Relaxed structures: Ti3RhCo4Ir4

In Ti3RhCo4Ir4, every Ti atom was replaced by Al, Nb, Hf or Ta. Each began in the structure of Ti3RhCo4Ir4, and the atoms and the lattice relaxed within its symmetry.

Ti3RhCo4Ir4 (P2/m), spin-polarized, relaxed in PBEsol:
{"group": "P2/m", "cell": {"a": 5.233, "b": 3.713, "c": 8.275, "beta": 107.97}, "sites": [["Co", "1d", 0.5, 0, 0], ["Co", "1f", 0, 0.5, 0.5], ["Co", "2n", 0.1724, 0.5, 0.8334], ["Ir", "2m", 0.1501, 0, 0.3313], ["Ir", "2n", 0.3343, 0.5, 0.1565], ["Rh", "1h", 0.5, 0.5, 0.5], ["Ti", "1a", 0, 0, 0], ["Ti", "2m", 0.3324, 0, 0.6705]]}

Al3RhCo4Ir4 (P2/m), spin-polarized, relaxed in PBEsol:
{"group": "P2/m", "cell": {"a": 5.102, "b": 3.882, "c": 7.956, "beta": 107.53}, "sites": [["Al", "1a", 0, 0, 0], ["Al", "2m", 0.2878, 0, 0.6746], ["Co", "1d", 0.5, 0, 0], ["Co", "1h", 0.5, 0.5, 0.5], ["Co", "2n", 0.3918, 0.5, 0.1811], ["Ir", "2m", 0.2227, 0, 0.3367], ["Ir", "2n", 0.1438, 0.5, 0.8575], ["Rh", "1f", 0, 0.5, 0.5]]}

Nb3RhCo4Ir4 (P2/m), relaxed in PBEsol:
{"group": "P2/m", "cell": {"a": 5.319, "b": 3.761, "c": 8.406, "beta": 108.08}, "sites": [["Co", "1d", 0.5, 0, 0], ["Co", "1f", 0, 0.5, 0.5], ["Co", "2n", 0.1699, 0.5, 0.8354], ["Ir", "2m", 0.1572, 0, 0.3326], ["Ir", "2n", 0.3373, 0.5, 0.1601], ["Nb", "1a", 0, 0, 0], ["Nb", "2m", 0.3241, 0, 0.6713], ["Rh", "1h", 0.5, 0.5, 0.5]]}

Hf3RhCo4Ir4 (P2/m), spin-polarized, relaxed in PBEsol:
{"group": "P2/m", "cell": {"a": 5.395, "b": 3.805, "c": 8.499, "beta": 107.39}, "sites": [["Co", "1d", 0.5, 0, 0], ["Co", "1f", 0, 0.5, 0.5], ["Co", "2n", 0.1672, 0.5, 0.8341], ["Hf", "1a", 0, 0, 0], ["Hf", "2m", 0.3279, 0, 0.6694], ["Ir", "2m", 0.1589, 0, 0.3321], ["Ir", "2n", 0.3404, 0.5, 0.1568], ["Rh", "1h", 0.5, 0.5, 0.5]]}

Ta3RhCo4Ir4 (P2/m), relaxed in PBEsol:
{"group": "P2/m", "cell": {"a": 5.322, "b": 3.765, "c": 8.406, "beta": 108.08}, "sites": [["Co", "1d", 0.5, 0, 0], ["Co", "1f", 0, 0.5, 0.5], ["Co", "2n", 0.1699, 0.5, 0.8352], ["Ir", "2m", 0.1573, 0, 0.3327], ["Ir", "2n", 0.3373, 0.5, 0.1601], ["Rh", "1h", 0.5, 0.5, 0.5], ["Ta", "1a", 0, 0, 0], ["Ta", "2m", 0.3249, 0, 0.6712]]}

Hf3RhCo4Ir4 (P2/m), held on the lattice of Ti3RhCo4Ir4, relaxed in r2SCAN:
{"group": "P2/m", "cell": {"a": 5.305, "b": 3.77, "c": 8.417, "beta": 107.63}, "sites": [["Co", "1d", 0.5, 0, 0], ["Co", "1h", 0.5, 0.5, 0.5], ["Co", "2n", 0.3357, 0.5, 0.1654], ["Hf", "1a", 0, 0, 0], ["Hf", "2m", 0.3401, 0, 0.6693], ["Ir", "2m", 0.175, 0, 0.3316], ["Ir", "2n", 0.1809, 0.5, 0.8426], ["Rh", "1f", 0, 0.5, 0.5]]}

Hf3RhCo4Ir4 (P2/m), held on the lattice of Ti3RhCo4Ir4, relaxed in PBEsol:
{"group": "P2/m", "cell": {"a": 5.233, "b": 3.713, "c": 8.275, "beta": 107.97}, "sites": [["Co", "1d", 0.5, 0, 0], ["Co", "1f", 0, 0.5, 0.5], ["Co", "2n", 0.1668, 0.5, 0.8334], ["Hf", "1a", 0, 0, 0], ["Hf", "2m", 0.3275, 0, 0.6704], ["Ir", "2m", 0.1597, 0, 0.3325], ["Ir", "2n", 0.34, 0.5, 0.1562], ["Rh", "1h", 0.5, 0.5, 0.5]]}
